Relaxed structures from a DFT study of Ge on Ce's site in CeO2 (Fm-3m)

They can include metastable forms and reference structures, such as a clean host or a free molecule. Learned potentials proposed many of the starting structures, and made any amorphous part.

A periodic cell (Ce19GeO40), relaxed in r2SCAN:
60
Lattice="-2.7188 5.4377 8.1565 8.1565 5.4377 2.7188 -8.1565 5.4377 -2.7188" pbc="T T T"
O -7.083 6.48 -1.653
O -4.183 6.819 -1.34
Ge -0.001 0.001 0
Ce -2.698 2.709 0.045
Ce -5.444 5.385 -0.007
Ce 0.001 5.439 0
Ce -2.738 8.15 -0.048
O -1.064 9.831 1.073
O -4.08 4.049 1.329
O -6.785 6.833 1.254
O -1.353 6.957 1.328
O 1.326 3.919 1.355
O 3.998 4.107 1.376
O -1.357 4.221 1.388
O 1.388 6.657 1.358
O -4.087 6.771 1.405
O -3.97 9.481 1.371
O 1.588 9.268 1.569
Ce -0.049 2.727 2.741
Ce 2.724 5.405 2.729
Ce -2.727 5.474 2.724
Ce -5.436 8.158 2.72
Ce 0.046 8.167 2.701
Ce -2.709 10.93 2.71
O -1.372 6.77 4
O -1.378 9.495 3.972
O 1.405 4.108 4.089
O 1.328 6.828 4.084
O 4.006 6.755 4.066
O -6.903 9.48 4.067
O -4.121 9.546 4.07
O -4.046 12.267 4.073
O -1.341 4.059 4.184
O -4.089 6.835 4.186
O 1.346 9.56 4.152
O -1.344 12.207 4.159
O 6.59 7.046 4.305
O -9.81 9.831 4.368
Ce -0.009 5.49 5.448
Ce -2.669 8.164 5.418
Ce 2.719 8.159 5.439
Ce -5.441 10.844 5.428
Ce 0.01 10.909 5.433
Ce -2.762 13.605 5.457
O -1.149 7.046 6.571
O 4.093 9.562 6.724
O 1.432 6.755 6.811
O -4.045 9.357 6.802
O -6.716 9.546 6.783
O 1.364 9.485 6.83
O -1.36 9.659 6.771
O -4.103 12.093 6.799
O 1.37 12.206 6.753
O -1.362 12.396 6.83
O -3.789 6.482 7.09
Ce -0.02 8.147 8.115
Ce 2.728 10.823 8.166
Ce 0.023 13.588 8.206
O 3.851 9.266 9.305
O 1.466 12.257 9.498

A periodic cell (Ce19GeO40, charge +2), relaxed in r2SCAN:
60
Lattice="-2.7188 5.4377 8.1565 8.1565 5.4377 2.7188 -8.1565 5.4377 -2.7188" pbc="T T T"
O -4.215 6.833 -1.315
Ce 0.017 5.444 0.014
Ce -2.749 8.122 0.015
Ce -2.666 2.694 0.057
Ce -5.355 5.33 0.065
O -6.792 6.814 1.116
O -1.098 9.806 1.097
O 1.373 3.931 1.373
O -4.042 4.038 1.382
O 4.079 4.121 1.379
O -1.34 4.238 1.402
O 1.374 6.699 1.373
O -4.068 6.751 1.425
O -1.362 6.957 1.437
O -3.986 9.473 1.382
O 1.573 9.364 1.56
Ce 2.741 5.434 2.74
Ce -5.429 8.169 2.712
Ce 0.076 8.189 2.735
Ce -2.681 10.938 2.705
Ce -0.079 2.805 2.784
Ce -2.703 5.488 2.781
O -1.372 9.529 3.969
O 1.388 4.113 4.123
O 1.373 6.807 4.088
O 4.069 6.755 4.065
O -4.077 6.858 4.146
O -6.891 9.521 4.098
O -4.118 9.546 4.096
O -4.067 12.252 4.089
O -1.337 4.092 4.163
O -1.337 6.821 4.24
O 1.375 9.53 4.177
O -9.795 9.668 4.237
O -1.356 12.245 4.165
O 6.697 7.03 4.28
Ce -2.728 8.22 5.424
Ce -5.453 10.859 5.447
Ce 0.007 10.912 5.413
Ce -2.75 13.565 5.448
Ce 0.034 5.445 5.472
Ce 2.743 8.148 5.455
O -1.322 9.572 6.75
O 1.364 12.253 6.705
O 1.372 6.816 6.81
O -4.027 9.408 6.817
O -6.689 9.535 6.818
O 1.386 9.543 6.833
O 4.097 9.553 6.791
O -4.135 12.153 6.834
O -1.37 12.309 6.837
O -3.942 6.509 6.948
O -1.337 6.854 6.986
Ce 2.706 10.892 8.13
Ce 0.096 8.268 8.153
Ce -0.006 13.607 8.219
O -1.719 6.449 8.353
O 3.985 9.405 9.454
O 1.41 12.271 9.486
Ge 5.114 10.555 10.505

A periodic cell (Ce19GeO40, charge +4), relaxed in r2SCAN:
60
Lattice="-2.7188 5.4377 8.1565 8.1565 5.4377 2.7188 -8.1565 5.4377 -2.7188" pbc="T T T"
O -4.137 4.108 -1.338
O -4.268 6.855 -1.311
Ce -2.773 2.794 -0.087
Ce -0.019 5.458 0.026
Ce -5.415 5.383 0.074
Ce -2.808 8.114 0.051
Ge -0.079 10 0.119
O -0.067 0.923 0.691
O -6.816 6.821 1.182
O -1.368 3.942 1.413
O 1.401 3.987 1.407
O -4.106 4.084 1.373
O 1.324 6.745 1.367
O -4.106 6.752 1.391
O 3.996 6.841 1.361
O -4.114 9.48 1.401
O -1.366 9.529 1.371
O 1.219 9.469 1.359
O -1.389 6.759 1.465
Ce 2.747 5.459 2.741
Ce -5.466 8.155 2.731
Ce -0.009 2.875 2.841
Ce -2.731 5.443 2.781
Ce -0.015 8.089 2.837
Ce -2.821 10.799 2.817
O -1.395 12.257 3.886
O 1.339 4.118 4.125
O -4.053 6.821 4.053
O 1.452 6.8 4.106
O 4.321 6.784 4.089
O -4.159 9.53 4.125
O -1.423 9.517 4.104
O 1.34 9.511 4.089
O -6.879 9.557 4.106
O -4.117 12.226 4.119
O -1.336 4.097 4.186
O -1.323 6.811 4.277
O -9.661 9.603 4.263
Ce -0.026 10.911 5.388
Ce -2.764 13.595 5.438
Ce 0.024 5.448 5.511
Ce -2.814 8.231 5.481
Ce 2.753 8.174 5.457
Ce -5.512 10.947 5.47
O -4.256 7.024 6.678
O -1.397 12.294 6.726
O 1.34 12.284 6.744
O 1.348 6.888 6.817
O -1.337 9.614 6.809
O 1.415 9.624 6.769
O -4.106 9.65 6.836
O -4.172 12.312 6.844
O 4.1 9.521 6.863
O -1.388 6.887 7
Ce 0.158 8.418 8.114
Ce 2.766 10.986 8.186
Ce -0.018 13.566 8.152
O -1.424 6.573 8.409
O 1.439 9.593 9.527
O 4.135 9.595 9.682

A periodic cell (Ce19GeO40, charge -2), relaxed in r2SCAN:
60
Lattice="-2.7188 5.4377 8.1565 8.1565 5.4377 2.7188 -8.1565 5.4377 -2.7188" pbc="T T T"
O -6.71 6.901 -1.249
Ce -2.736 2.72 -0.004
Ce -5.47 5.438 -0.021
Ce -0.014 5.438 -0.005
Ce -2.734 8.158 -0.005
O -1.383 4.073 1.343
O -1.382 6.802 1.342
O -1.396 9.532 1.344
O -4.098 4.073 1.362
O 1.328 4.103 1.356
O 4.046 4.079 1.37
O -6.817 6.79 1.402
O -4.097 6.804 1.365
O 1.328 6.772 1.355
O 4.047 6.799 1.37
O -4.107 9.518 1.365
O 1.449 9.411 1.472
Ce 0.01 2.702 2.701
Ce -2.734 5.438 2.711
Ce 2.692 5.438 2.718
Ge 7.742 5.449 2.716
Ce -5.452 8.158 2.728
Ce 0.009 8.175 2.7
Ce -2.729 10.875 2.719
O -1.386 4.089 4.032
O -1.385 6.789 4.033
O -9.423 9.413 3.963
O 1.345 4.071 4.077
O -4.096 6.794 4.086
O 1.346 6.805 4.076
O 4.051 6.797 4.084
O 6.764 6.779 4.058
O -6.767 9.525 4.082
O -4.07 9.511 4.074
O -1.361 9.517 4.076
O 1.339 9.525 4.122
O -4.071 12.239 4.074
O -1.361 12.236 4.074
Ce -2.698 8.136 5.448
Ce 2.705 8.156 5.447
Ce -5.43 10.876 5.433
Ce -2.699 13.616 5.448
Ce -0.032 5.438 5.453
Ce -0.013 10.876 5.451
O -1.27 6.898 6.684
O -4.114 6.777 6.818
O 1.387 6.788 6.801
O -6.771 9.528 6.786
O -4.077 9.506 6.79
O -1.378 9.537 6.803
O 1.346 9.512 6.812
O 4.06 9.518 6.803
O -6.772 12.225 6.787
O -4.077 12.244 6.791
O -1.378 12.213 6.802
O 1.346 12.239 6.812
Ce -0.035 8.125 8.16
Ce 2.7 10.874 8.165
Ce -0.035 13.626 8.16
O 4.041 9.533 9.532

A periodic cell (Ce19GeO40, charge -1, atomic moments summing to 0.8 μB), relaxed in r2SCAN:
60
Lattice="-2.7188 5.4377 8.1565 8.1565 5.4377 2.7188 -8.1565 5.4377 -2.7188" pbc="T T T"
O -6.722 6.89 -1.265
Ce -2.755 2.748 -0.003
Ce -5.491 5.438 -0.03
Ce -2.754 8.128 -0.003
O -1.386 4.06 1.346
O -1.386 6.818 1.346
O -1.345 9.598 1.276
O -4.099 4.077 1.37
O 1.337 4.106 1.35
O 4.07 4.07 1.366
O -6.821 6.794 1.397
O -4.098 6.8 1.371
O 1.336 6.769 1.35
O 4.069 6.806 1.365
O -4.077 9.513 1.371
O 1.436 9.422 1.455
Ce 0.032 2.701 2.693
Ce -2.729 5.438 2.722
Ce 2.703 5.438 2.717
Ge 7.5 5.439 2.718
Ce -5.451 8.158 2.732
Ce 0.032 8.175 2.693
Ce -2.743 10.876 2.747
O -1.375 4.086 4.034
O 6.811 6.718 3.994
O -1.374 6.791 4.034
O -9.429 9.427 3.976
O 1.361 4.07 4.07
O -4.101 6.795 4.113
O 1.362 6.806 4.07
O 4.08 6.801 4.09
O -6.764 9.524 4.085
O -4.064 9.513 4.082
O -1.369 9.508 4.051
O 1.335 9.52 4.117
O -4.064 12.238 4.081
O -1.368 12.244 4.051
Ce -5.43 10.876 5.437
Ce -0.017 10.876 5.439
Ce -0.033 5.438 5.462
Ce -2.678 8.124 5.455
Ce 2.705 8.156 5.451
Ce -2.678 13.628 5.454
O -1.275 6.884 6.696
O 1.392 6.79 6.804
O -6.776 9.53 6.796
O -4.084 9.488 6.793
O -1.383 9.537 6.792
O 1.34 9.516 6.805
O 4.055 9.518 6.832
O -6.777 12.222 6.796
O -1.384 12.213 6.791
O 1.34 12.235 6.805
O -4.085 12.265 6.793
O -4.068 6.716 6.88
Ce -2.733 10.876 8.148
Ce 2.673 10.876 8.141
Ce -0.046 8.111 8.155
Ce -0.045 13.64 8.155
O 4.091 9.599 9.598

A periodic cell (Ce19GeO40, charge +1, atomic moments summing to 0.9 μB), relaxed in r2SCAN:
60
Lattice="-2.7188 5.4377 8.1565 8.1565 5.4377 2.7188 -8.1565 5.4377 -2.7188" pbc="T T T"
O -7.085 6.49 -1.642
O -4.055 4.086 -1.349
O -4.171 6.818 -1.334
Ge -0.015 0.042 0.01
Ce -5.411 5.436 0.015
Ce 0.013 5.444 0.014
Ce -2.729 8.159 -0.046
Ce -2.702 2.723 0.057
O -1.038 9.847 1.084
O -4.073 4.07 1.345
O -6.771 6.832 1.258
O -1.346 6.957 1.342
O 1.337 3.945 1.358
O 4.011 4.1 1.364
O -1.343 4.222 1.401
O 1.412 6.723 1.377
O -4.079 6.78 1.403
O -3.955 9.495 1.369
O 1.5 9.366 1.455
Ce 2.729 5.409 2.729
Ce -2.726 5.462 2.733
Ce 0.013 8.14 2.725
Ce -5.421 8.167 2.72
Ce -2.708 10.941 2.727
Ce -0.046 2.741 2.752
O -1.37 6.776 4.007
O -1.369 9.487 3.98
O 1.414 4.109 4.095
O 1.319 6.824 4.091
O 4.009 6.765 4.062
O -6.892 9.474 4.078
O -4.117 9.545 4.079
O 1.372 9.541 4.071
O -4.048 12.262 4.081
O -1.337 4.065 4.209
O -4.079 6.831 4.19
O -1.335 12.205 4.163
O 6.601 7.044 4.305
O -9.807 9.841 4.434
Ce -2.675 8.17 5.438
Ce 2.724 8.154 5.434
Ce -5.441 10.841 5.439
Ce 0.017 10.899 5.42
Ce 0.007 5.497 5.455
Ce -2.759 13.592 5.455
O -1.157 7.034 6.588
O 4.093 9.55 6.739
O 1.375 12.208 6.748
O 1.437 6.755 6.82
O -4.063 9.377 6.812
O 1.36 9.488 6.795
O -1.364 9.659 6.772
O -4.098 12.106 6.808
O -1.344 12.384 6.831
O -3.791 6.503 7.098
Ce -0.017 8.157 8.105
Ce 2.731 10.818 8.158
Ce 0.064 13.547 8.172
O 3.882 9.289 9.328
O 1.48 12.246 9.491

A periodic cell (Ce19GeO40, charge +4), relaxed in r2SCAN:
60
Lattice="-2.7188 5.4377 8.1565 8.1565 5.4377 2.7188 -8.1565 5.4377 -2.7188" pbc="T T T"
O -4.121 6.723 -1.354
O -4.219 4.025 -1.282
Ce -2.697 2.731 0.043
Ce -2.789 8.121 0.01
Ce -5.328 5.455 0.102
O -1.365 9.545 1.343
O 1.394 3.982 1.408
O -4.061 4.105 1.407
O -6.836 6.758 1.352
O -4.094 6.788 1.406
O -1.39 6.786 1.367
O 1.367 6.813 1.384
O 4.146 6.78 1.387
O -4.086 9.514 1.37
O -1.372 4.056 1.472
O 1.939 2.73 1.93
Ce -5.451 8.172 2.747
Ce -2.726 5.43 2.799
Ce 2.784 5.441 2.785
Ge 7.41 5.357 2.794
Ce -0.066 8.064 2.772
Ce -2.736 10.833 2.812
Ce -0.132 2.757 2.915
O 1.379 9.5 3.766
O 7.086 6.663 4.084
O -1.341 6.764 4.057
O 1.412 6.811 4.094
O 4.19 6.796 4.101
O -6.794 9.471 4.126
O -4.074 9.499 4.116
O -1.355 9.463 4.105
O -4.068 12.21 4.115
O -1.422 12.223 4.12
O 1.332 4.131 4.155
O -4.075 6.792 4.157
O -1.383 4.059 4.299
O -9.485 9.662 4.369
Ce 2.781 8.136 5.421
Ce -0.022 10.884 5.402
Ce 0.056 5.503 5.488
Ce -2.681 8.125 5.503
Ce -5.46 10.833 5.452
Ce -2.794 13.57 5.503
O -9.83 10.243 5.672
O 1.381 9.517 6.627
O -1.172 6.989 6.702
O 1.464 6.785 6.792
O -1.383 9.634 6.824
O -4.126 12.212 6.831
O 1.349 12.211 6.804
O -1.384 12.317 6.812
O -4.12 9.466 6.86
O 4.073 9.485 6.861
O -3.977 6.639 6.973
Ce 0.129 8.199 7.971
Ce -2.773 10.92 8.136
Ce 2.737 10.868 8.141
Ce 0.092 13.486 8.159
O 1.442 9.526 9.431
O 4.132 9.545 9.662

A periodic cell (Ce19GeO40, charge +3, atomic moments summing to 0.9 μB), relaxed in r2SCAN:
60
Lattice="-2.7188 5.4377 8.1565 8.1565 5.4377 2.7188 -8.1565 5.4377 -2.7188" pbc="T T T"
O -4.214 4.129 -1.335
O -4.085 6.809 -1.331
O -6.725 7.041 -1.185
O -0.743 0.998 -0.189
Ce -2.89 2.936 0.038
Ce -0.031 5.49 0.003
Ce -5.543 5.556 0.003
Ce -2.802 8.13 0.007
O -1.322 9.559 1.243
O 1.196 9.671 1.251
O -1.427 4.104 1.41
O 4.041 4.087 1.354
O -4.15 4.171 1.38
O 1.317 4.236 1.366
O -1.377 6.828 1.363
O -6.846 6.869 1.442
O 1.419 6.907 1.354
O -4.072 9.552 1.371
O -4.114 6.858 1.456
Ce 2.736 5.486 2.733
Ce -0.002 8.162 2.742
Ce -2.793 10.856 2.735
Ce 0.069 2.857 2.776
Ce -2.743 5.479 2.77
Ce -5.468 8.191 2.773
O 6.91 6.813 3.744
O -1.419 12.273 3.891
O -1.398 9.546 4.038
O 1.309 9.554 4.03
O 1.379 4.144 4.1
O -1.367 6.845 4.056
O 1.364 6.838 4.086
O 4.135 6.867 4.096
O -6.87 9.517 4.093
O -4.103 9.546 4.076
O -4.131 12.223 4.076
O -1.366 4.128 4.15
O -9.666 9.587 4.166
O -4.093 6.806 4.341
Ce 2.667 8.178 5.442
Ce -2.655 8.255 5.42
Ce -5.493 10.905 5.442
Ce -0.033 10.927 5.41
Ce -2.748 13.57 5.356
Ce -0.049 5.514 5.478
O -1.38 6.939 6.72
O -1.379 12.312 6.719
O 1.316 6.807 6.819
O -4.153 9.418 6.808
O 1.308 9.528 6.772
O 4.034 9.503 6.801
O -1.413 9.627 6.788
O -4.106 12.236 6.787
O 1.327 12.226 6.818
Ce 2.611 10.811 8.096
Ce 0.015 13.597 8.145
Ge -2.782 15.499 8.123
Ce -0.092 8.17 8.175
O 1.538 12.273 9.52
O 4.104 9.581 9.556

A periodic cell (Ce19GeO40, charge +2), relaxed in r2SCAN:
60
Lattice="-2.7188 5.4377 8.1565 8.1565 5.4377 2.7188 -8.1565 5.4377 -2.7188" pbc="T T T"
O -4.046 4.022 -1.344
O -6.579 6.976 -1.193
Ce -2.666 2.723 0.025
Ce -5.371 5.5 0.005
Ce -2.706 8.08 -0.022
O -1.3 9.532 1.238
O 1.378 9.602 1.232
O 1.4 4.152 1.322
O -1.32 6.77 1.326
O -4.019 4.089 1.365
O -6.763 6.789 1.431
O -4.039 6.792 1.376
O 1.438 6.837 1.359
O -4.016 9.491 1.357
O -1.315 4.006 1.459
Ce 0.121 2.69 2.713
Ge 7.46 5.34 2.691
Ce -2.673 5.407 2.747
Ce 2.791 5.405 2.701
Ce -5.403 8.147 2.728
Ce 0.01 8.132 2.691
Ce -2.705 10.836 2.728
O 1.396 9.502 3.942
O 1.441 4.086 4.045
O 6.97 6.621 3.964
O -1.302 6.779 3.985
O -1.339 9.472 4.027
O -1.339 12.205 4.004
O -4.031 6.762 4.111
O 1.414 6.801 4.054
O 4.169 6.794 4.07
O -6.913 9.48 4.066
O -4.092 9.484 4.089
O -4.034 12.189 4.056
O -1.322 4.074 4.345
Ce 0.109 5.537 5.392
Ce 2.759 8.155 5.391
O -9.79 10.166 5.355
Ce -5.417 10.826 5.436
Ce 0.037 10.869 5.401
Ce -2.74 13.494 5.352
Ce -2.642 8.121 5.45
O -1.166 6.943 6.613
O 1.384 9.495 6.714
O 1.469 6.769 6.782
O -4.047 9.427 6.834
O 4.101 9.461 6.782
O -1.343 9.628 6.766
O -6.697 12.18 6.782
O -4.033 12.179 6.758
O 1.416 12.192 6.817
O -1.302 12.428 6.764
O -3.931 6.617 6.882
Ce 0.026 8.129 8.133
Ce 2.752 10.822 8.095
Ce -2.669 10.875 8.152
Ce 0.139 13.504 8.195
O 1.431 9.468 9.483
O 4.188 9.519 9.544
O 1.468 12.196 9.503

A periodic cell (Ce19GeO40, charge -2), relaxed in r2SCAN:
60
Lattice="-2.7188 5.4377 8.1565 8.1565 5.4377 2.7188 -8.1565 5.4377 -2.7188" pbc="T T T"
O -6.72 6.897 -1.267
Ce -2.715 2.694 -0.002
Ce -0.022 5.447 -0.003
Ce -5.476 5.465 -0.035
Ce -2.733 8.179 -0.005
O -1.375 4.118 1.344
O 1.328 4.114 1.35
O -4.114 6.811 1.33
O -1.393 6.8 1.331
O 1.312 9.528 1.312
O -4.101 4.084 1.353
O 4.062 4.072 1.354
O -6.821 6.791 1.394
O 1.323 6.818 1.363
O 4.008 6.783 1.368
O -4.119 9.524 1.351
O -1.423 9.475 1.391
Ce -0.037 2.695 2.69
Ce -2.746 5.439 2.696
Ce 2.677 5.435 2.714
Ce -5.467 8.164 2.711
Ce -0.046 8.18 2.696
Ce -2.718 10.894 2.687
O -4.097 6.787 4.024
O -1.398 6.791 4.038
O -1.397 4.077 4.068
O 1.326 4.079 4.069
O 1.308 6.809 4.08
O 4.002 6.79 4.061
O -9.562 9.529 4.089
O -6.83 9.522 4.068
O -4.103 9.509 4.07
O -1.375 9.515 4.091
O 1.339 9.525 4.05
O -4.09 12.241 4.057
O -1.372 12.217 4.116
O 6.657 6.909 4.184
Ce -0.041 5.459 5.433
Ce 2.696 8.162 5.417
Ce -5.448 10.871 5.426
Ce -0.022 10.88 5.439
Ce -2.743 13.601 5.421
Ce -2.745 8.139 5.458
O -4.203 6.904 6.68
O -1.307 6.852 6.719
O 1.368 6.794 6.785
O -6.819 9.507 6.786
O -1.384 9.54 6.801
O 1.336 9.516 6.777
O 4.044 9.517 6.792
O -4.092 9.558 6.795
O -6.778 12.22 6.767
O -1.369 12.25 6.808
O 1.345 12.246 6.819
O -4.084 12.25 6.774
Ge -2.617 15.991 8.06
Ce -0.048 8.14 8.156
Ce 2.716 10.899 8.178
Ce -0.023 13.606 8.165
O 4.08 9.509 9.522

A periodic cell (Ce19GeO40, charge -2), relaxed in r2SCAN:
60
Lattice="-2.7188 5.4377 8.1565 8.1565 5.4377 2.7188 -8.1565 5.4377 -2.7188" pbc="T T T"
O -6.769 6.822 -1.334
Ge 0.041 0.04 0.025
Ce -2.699 2.695 -0.005
Ce -5.448 5.434 -0.022
Ce 0.001 5.437 0.001
Ce -2.696 8.183 -0.005
O -1.361 4.086 1.349
O -1.359 6.789 1.349
O -4.078 4.073 1.351
O 1.348 4.081 1.364
O 4.057 4.085 1.372
O -6.793 6.793 1.369
O -4.078 6.802 1.353
O 1.348 6.79 1.362
O 4.059 6.796 1.37
O -4.095 9.522 1.361
O -1.402 9.475 1.41
O 1.399 9.483 1.397
Ce -0.007 2.699 2.704
Ce -2.721 5.439 2.708
Ce 2.708 5.438 2.722
Ce -5.436 8.157 2.72
Ce -0.006 8.18 2.702
Ce -2.693 10.875 2.705
O -9.473 9.48 4.038
O -1.372 4.082 4.059
O 1.351 4.074 4.083
O -4.078 6.792 4.064
O -1.37 6.795 4.062
O 1.354 6.803 4.081
O 4.066 6.791 4.079
O 6.763 6.835 4.12
O -6.778 9.523 4.078
O -4.07 9.511 4.078
O -1.346 9.521 4.101
O 1.361 9.523 4.095
O -4.071 12.241 4.077
O -1.346 12.233 4.099
Ce 2.721 8.157 5.438
Ce -5.424 10.878 5.434
Ce -0.024 5.436 5.452
Ce -2.716 8.133 5.456
Ce 0.004 10.876 5.45
Ce -2.717 13.619 5.459
O -4.119 6.838 6.758
O -1.324 6.83 6.767
O 1.373 6.793 6.797
O -6.776 9.521 6.784
O -4.066 9.523 6.795
O -1.356 9.523 6.81
O 1.363 9.511 6.804
O 4.079 9.524 6.778
O -6.782 12.234 6.786
O -4.066 12.222 6.798
O -1.357 12.226 6.81
O 1.361 12.241 6.802
Ce -0.014 8.139 8.161
Ce 2.735 10.876 8.182
Ce -0.018 13.618 8.158
O 4.026 9.467 9.464

A periodic cell (Ce38GeO78), relaxed in r2SCAN:
117
Lattice="-8.1565 5.4377 8.1565 -8.1565 -8.1565 5.4377 8.1565 5.4377 8.1565" pbc="T T T"
Ge 0 0 0.001
O -1.058 -1.059 1.065
Ce -2.714 0.053 2.717
O -1.37 -1.367 3.979
O 1.359 1.364 3.963
O -4.074 -4.072 4.058
O -4.087 -1.339 4.087
O -4.082 1.381 4.086
O -1.355 1.352 4.168
Ce -5.442 -5.44 5.386
Ce -2.719 -2.713 5.424
Ce -5.438 0.014 5.442
Ce -0.004 0 5.436
Ce 2.701 2.712 5.412
Ce -2.744 2.725 5.458
O -7.098 -7.093 6.498
O -6.787 -4.176 6.801
O -4.071 -4.068 6.778
O -6.793 -1.359 6.798
O -4.079 -1.36 6.796
O -1.362 -1.36 6.798
O -4.075 1.349 6.819
O -1.363 1.359 6.836
O 1.356 1.36 6.753
O -6.789 1.459 6.791
O -4.2 4.07 6.795
O -1.421 4.079 6.798
O 1.303 4.078 6.796
O 3.981 4.091 6.8
O -7.099 4.375 7.096
Ce -8.21 -5.443 8.151
Ce -5.438 -2.732 8.152
Ce -8.153 -0.001 8.157
Ce -2.719 -0.006 8.171
Ce -5.443 2.723 8.209
Ce -0.005 2.718 8.158
Ce 2.72 5.438 8.156
O -9.525 -4.071 9.513
O -6.807 -4.084 9.518
O -4.082 -4.099 9.507
O -6.794 -1.398 9.516
O -4.088 -1.38 9.507
O -9.518 -1.317 9.516
O -6.799 1.267 9.509
O -4.072 1.354 9.537
O -1.349 1.364 9.524
O 1.372 1.355 9.506
O -9.511 1.474 9.517
O -3.981 4.082 9.506
O -1.303 4.08 9.517
O 1.421 4.078 9.517
O 4.201 4.077 9.522
O -1.37 -1.351 9.615
O -6.574 3.855 9.729
Ce -2.713 -2.77 10.878
Ce -8.151 -2.717 10.874
Ce -10.855 0.027 10.867
Ce -5.413 -0.019 10.881
Ce 0.054 -0.003 10.881
Ce -8.103 2.723 10.87
Ce -2.698 2.694 10.884
Ce 2.743 2.739 10.868
Ce -5.443 5.384 10.868
Ce 0.006 5.437 10.877
O -12.136 -1.361 12.244
O -9.459 -1.358 12.234
O -6.734 -1.357 12.235
O -3.954 -1.357 12.226
O -1.358 1.245 12.233
O -9.508 1.356 12.229
O -6.787 1.364 12.242
O 1.357 1.452 12.241
O -1.36 4.038 12.237
O -4.084 4.056 12.227
O 1.363 4.118 12.236
O -4.081 6.776 12.228
O -1.368 6.79 12.238
O 1.351 6.805 12.232
O -4.076 1.354 12.256
O -6.814 4.091 12.306
O -1.058 -1.659 12.531
Ce -10.877 -2.718 13.594
Ce -8.161 0.001 13.593
Ce -2.715 -0.004 13.649
Ce -5.436 2.713 13.606
Ce 0.004 2.72 13.594
Ce -2.722 5.428 13.589
Ce -0.054 8.162 13.599
O -1.582 9.303 14.731
O -9.517 1.36 14.914
O -1.344 1.434 14.943
O -4.073 6.805 14.933
O -12.356 -1.35 14.955
O -9.578 -1.359 14.955
O -6.854 -1.358 14.954
O -4.176 -1.371 14.95
O -6.799 1.359 14.997
O -4.072 1.353 14.974
O -6.799 4.078 14.953
O -4.075 4.077 14.953
O -1.357 4.078 14.953
O -1.345 6.723 14.965
O -1.584 -1.145 15.175
Ce -10.9 -0.006 16.293
Ce -5.455 0.009 16.339
Ce -8.16 2.72 16.315
Ce -2.721 2.729 16.32
Ce -5.435 5.443 16.301
Ce -2.714 8.163 16.258
O -9.513 1.368 17.583
O -6.815 4.065 17.601
O -4.082 1.382 17.68
O -4.083 4.1 17.68
O -4.072 6.804 17.652
O -6.798 1.355 17.786
Ce -5.441 2.773 19.039
O -6.572 4.303 20.178

A periodic cell (Ce38GeO78, charge +2), relaxed in r2SCAN:
117
Lattice="-8.1565 5.4377 8.1565 -8.1565 -8.1565 5.4377 8.1565 5.4377 8.1565" pbc="T T T"
O -1.101 -1.097 1.063
Ce -2.696 0.066 2.696
O 1.353 1.356 3.813
O -1.341 -1.339 3.961
O -4.036 -4.036 4.063
O -4.065 -1.325 4.067
O -4.075 1.381 4.072
O -1.362 1.38 4.171
Ce -5.326 -5.326 5.406
Ce -2.683 -2.683 5.412
Ce -5.426 -0.003 5.429
Ce -0.001 0.005 5.426
Ce 2.696 2.706 5.398
Ce -2.748 2.716 5.465
O -7.165 -7.167 5.625
O 1.354 1.355 6.692
O -6.773 -4.213 6.794
O -4.044 -4.041 6.769
O -6.796 -1.392 6.79
O -1.351 -1.354 6.767
O -4.075 -1.346 6.785
O -6.793 1.397 6.78
O -4.083 1.365 6.813
O -1.365 1.359 6.833
O -4.197 4.084 6.811
O -1.42 4.088 6.801
O 1.322 4.076 6.79
O 4.02 4.063 6.758
Ce -5.454 -2.715 8.149
Ce -8.158 0.003 8.149
Ce -0.007 2.722 8.139
Ce -8.265 -5.362 8.202
Ce -2.73 0.004 8.15
Ce -5.462 2.721 8.214
O -9.548 -4.051 9.521
O -6.835 -4.067 9.527
O -4.111 -4.106 9.479
O -6.802 -1.37 9.509
O -4.098 -1.379 9.493
O -1.378 -1.352 9.547
O -9.52 -1.307 9.514
O -6.812 1.318 9.503
O 1.337 1.35 9.47
O -4.087 1.358 9.533
O -1.358 1.353 9.536
O -9.53 1.468 9.513
O -3.976 4.078 9.518
O -1.31 4.075 9.506
O 1.413 4.073 9.503
O 4.185 4.062 9.501
O -6.594 3.949 9.713
Ce -2.771 -2.747 10.827
Ce -8.159 -2.698 10.886
Ce -10.849 0.026 10.863
Ce -5.426 -0.007 10.884
Ce -0.022 0.014 10.866
Ce -8.09 2.739 10.863
Ce -2.697 2.686 10.881
Ce 2.74 2.744 10.853
Ce -5.364 5.33 10.929
Ce 0.004 5.414 10.857
O -9.503 -1.35 12.234
O -6.771 -1.357 12.232
O -4.016 -1.366 12.211
O -12.22 -1.325 12.218
O -1.339 1.24 12.235
O -9.484 1.374 12.23
O -6.774 1.365 12.235
O 1.398 1.362 12.194
O -4.063 4.038 12.239
O -1.345 4.016 12.235
O 1.369 4.071 12.226
O -4.068 6.761 12.25
O -1.359 6.765 12.217
O 1.358 6.775 12.217
O -4.059 1.341 12.266
O -1.226 -1.657 12.36
O -6.781 4.081 12.354
Ce -10.885 -2.712 13.592
Ce -5.438 -2.726 13.575
Ce -8.162 0.01 13.594
Ce -2.716 -0.022 13.644
Ce -5.433 2.689 13.63
Ce 0.014 2.71 13.586
Ce -2.71 5.414 13.603
Ce -0.024 8.098 13.551
O -1.463 9.416 14.848
O -9.588 -1.362 14.945
O -6.839 -1.367 14.942
O -4.133 -1.382 14.934
O -9.503 1.367 14.946
O -1.354 1.452 14.945
O -1.35 4.096 14.948
O -1.366 6.765 14.941
O -12.385 -1.334 14.962
O -4.073 1.337 14.983
O -6.801 1.356 14.982
O -4.084 4.071 14.959
O -4.092 6.787 14.952
O -1.489 -1.158 15.137
O -6.807 4.069 15.055
O 1.063 9.64 15.093
Ge -0.332 10.545 15.918
Ce -10.885 -0.01 16.297
Ce -5.45 -0.01 16.319
Ce -8.166 2.707 16.332
Ce -2.735 2.747 16.317
Ce -5.446 5.434 16.32
Ce -2.759 8.121 16.272
O -9.536 1.341 17.63
O -6.795 1.337 17.729
O -4.099 1.375 17.702
O -4.09 4.073 17.672
O -4.094 6.783 17.661
O -6.8 4.075 17.826
Ce -5.419 2.695 19.034
O -6.765 4.109 20.581
